SrMn4O9 (Pmmn)

The starting structure is that of BaTi4O9 (Pmmn), with Ti replaced by Mn, and Ba replaced by Sr.

VASP relaxed the atoms and the lattice in PBE+U, with PBE PAW potentials (O, Mn_pv, Sr_sv), a 520 eV cutoff, Gaussian smearing of 0.05 eV, U = 3.9 eV on Mn d and 6×2×4 k-points along the computed cell's own vectors. r2SCAN was run once at that geometry, with no U, from the same starting spins. The spins are collinear and spin–orbit coupling is left out, so no moment has an orbital part. An atom's moment is the part within a sphere round it, so the atoms' moments needn't add up to the cell's. In a test, such moments on V to Ni lay typically 0.2 to 0.4 μB from measured ordered moments. In a test, a search of spin orders like the one below ended with antiparallel spins for three in four known antiferromagnets, and with parallel ones for seven in eight ferromagnets.

Computing times, on virtual CPUs of a shared Intel Xeon server
Method | k-points | Work | Runs | Total CPU time
PBE+U (VASP) | 6×2×4 | 1 cell of 28 atoms, relaxed | 5 | 4.9 h
r2SCAN (VASP) | 6×2×4 | 1 cell of 28 atoms, fixed geometry | 1 | 2.4 h
A total includes any relaxation, mostly from another method's geometry, and further runs for band edges, spin states, other properties or references, whose cells and meshes can differ.

In a metal, r2SCAN tends to overstate moments. The PBE+U formation energy is against the pure elements, each relaxed by the same method but with no U on Mn. It includes the fitted corrections of Wang et al. (2021) that the Materials Project uses: −0.687 eV for each O and −1.668 eV for each Mn. In a test on known compounds, such values lay typically 0.05 eV per atom from measured enthalpies, and over 0.18 in one case of ten. It doesn't show whether the crystal is stable against other compounds.

Net spin moment of the 28-atom cell: PBE+U gives 24.00 μB, r2SCAN gives 24.00 μB
Formation energy: PBE+U gives −1.975 eV/atom
Volume: PBE+U gives 11.65 Å³ per atom

In PBE+U the state given has parallel spins, and no gap or one of under 0.1 eV. Its spins started with sizes of 5 μB on Mn. The crystal was first relaxed from a start with parallel spins, and two other patterns of signs were then tried at that geometry. The first state is the one given. The nearest other had antiparallel spins that cancel, and lay within 1 meV per atom of Mn of it, above or below. So small a difference leaves the true order open. The relaxation kept the symmetry of the atoms and their starting spins. Any distortions of under 0.02 Å were then averaged out.

The crystal is orthorhombic (Pmmn). Its 28-atom cell in fractional coordinates:
a, b, c = 3.775, 14.018, 6.163 Å; α, β, γ = 90°, 90°, 90°
O 0.5 0.5 0.6355
O 0 0 0.3645
O 0.5 0.3602 0.4136
O 0 0.1398 0.5864
O 0.5 0.6398 0.4136
O 0 0.8602 0.5864
O 0.5 0.4051 0.0297
O 0 0.0949 0.9703
O 0.5 0.5949 0.0297
O 0 0.9051 0.9703
O 0 0.2612 0.1475
O 0.5 0.2388 0.8525
O 0 0.7388 0.1475
O 0.5 0.7612 0.8525
O 0 0.3445 0.7208
O 0.5 0.1555 0.2792
O 0 0.6555 0.7208
O 0.5 0.8445 0.2792
Mn 0.5 0.3745 0.7325
Mn 0 0.1255 0.2675
Mn 0.5 0.6255 0.7325
Mn 0 0.8745 0.2675
Mn 0.5 0.2875 0.1752
Mn 0 0.2125 0.8248
Mn 0.5 0.7125 0.1752
Mn 0 0.7875 0.8248
Sr 0 0.5 0.293
Sr 0.5 0 0.707

Spin moments in μB, in the same order of atoms:
PBE+U: −0.13 −0.13 −0.07 −0.07 −0.07 −0.07 −0.10 −0.10 −0.10 −0.10 −0.11 −0.11 −0.11 −0.11 −0.08 −0.08 −0.08 −0.08 3.22 3.22 3.22 3.22 3.09 3.09 3.09 3.09 0.02 0.02
r2SCAN: 0.00 0.00 0.06 0.06 0.06 0.06 0.01 0.01 0.01 0.01 −0.04 −0.04 −0.04 −0.04 0.02 0.02 0.02 0.02 2.95 2.95 2.95 2.95 2.82 2.82 2.82 2.82 0.01 0.01